Relaxed structures: Ti2Ag

A uniaxial stress strained Ti2Ag along [100]. Positive strain is tensile. The atoms and the rest of the lattice relaxed, so that the only stress is the imposed one.

Ti2Ag (I4/mmm), -0.75% uniaxial strain along [100], relaxed in r2SCAN (our DFT code):
{"group": "Immm", "cell": {"a": 2.92, "b": 2.935, "c": 11.931}, "sites": [["Ag", "2a", 0, 0, 0], ["Ti", "4i", 0, 0, 0.3284]]}

Ti2Ag (I4/mmm), -0.75% uniaxial strain along [100], relaxed in PBEsol (our DFT code):
{"group": "Immm", "cell": {"a": 2.879, "b": 2.893, "c": 11.933}, "sites": [["Ag", "2a", 0, 0, 0], ["Ti", "4i", 0, 0, 0.3284]]}

Ti2Ag (I4/mmm), -0.75% uniaxial strain along [100], relaxed in WC (SIESTA):
{"group": "Immm", "cell": {"a": 2.882, "b": 2.894, "c": 11.979}, "sites": [["Ag", "2a", 0, 0, 0], ["Ti", "4i", 0, 0, 0.3283]]}

Ti2Ag (I4/mmm), +0.75% uniaxial strain along [100], relaxed in r2SCAN (our DFT code):
{"group": "Immm", "cell": {"a": 2.948, "b": 2.964, "c": 11.758}, "sites": [["Ag", "2a", 0, 0, 0], ["Ti", "4i", 0, 0, 0.3287]]}

Ti2Ag (I4/mmm), +0.75% uniaxial strain along [100], relaxed in PBEsol (our DFT code):
{"group": "Immm", "cell": {"a": 2.908, "b": 2.923, "c": 11.746}, "sites": [["Ag", "2a", 0, 0, 0], ["Ti", "4i", 0, 0, 0.3287]]}

Ti2Ag (I4/mmm), +0.75% uniaxial strain along [100], relaxed in WC (SIESTA):
{"group": "Immm", "cell": {"a": 2.911, "b": 2.925, "c": 11.785}, "sites": [["Ag", "2a", 0, 0, 0], ["Ti", "4i", 0, 0, 0.3286]]}

Ti2Ag (I4/mmm), +1.5% uniaxial strain along [100], relaxed in r2SCAN (our DFT code):
{"group": "Immm", "cell": {"a": 2.954, "b": 2.986, "c": 11.68}, "sites": [["Ag", "2a", 0, 0, 0], ["Ti", "4i", 0, 0, 0.3289]]}

Ti2Ag (I4/mmm), +1.5% uniaxial strain along [100], relaxed in PBEsol (our DFT code):
{"group": "Immm", "cell": {"a": 2.914, "b": 2.944, "c": 11.661}, "sites": [["Ag", "2a", 0, 0, 0], ["Ti", "4i", 0, 0, 0.3289]]}

Ti2Ag (I4/mmm), +1.5% uniaxial strain along [100], relaxed in WC (SIESTA):
{"group": "Immm", "cell": {"a": 2.919, "b": 2.947, "c": 11.691}, "sites": [["Ag", "2a", 0, 0, 0], ["Ti", "4i", 0, 0, 0.3287]]}

Ti2Ag (I4/mmm), +1.5% uniaxial strain along [100], other dimensions held, relaxed in r2SCAN (our DFT code):
{"group": "Immm", "cell": {"a": 2.942, "b": 2.986, "c": 11.841}, "sites": [["Ag", "2a", 0, 0, 0], ["Ti", "4i", 0, 0, 0.3285]]}

Ti2Ag (I4/mmm), +1.5% uniaxial strain along [100], other dimensions held, relaxed in PBEsol (our DFT code):
{"group": "Immm", "cell": {"a": 2.901, "b": 2.944, "c": 11.836}, "sites": [["Ag", "2a", 0, 0, 0], ["Ti", "4i", 0, 0, 0.3285]]}

Ti2Ag (I4/mmm), +1.5% uniaxial strain along [100], other dimensions held, relaxed in WC (SIESTA):
{"group": "Immm", "cell": {"a": 2.903, "b": 2.947, "c": 11.874}, "sites": [["Ag", "2a", 0, 0, 0], ["Ti", "4i", 0, 0, 0.3284]]}
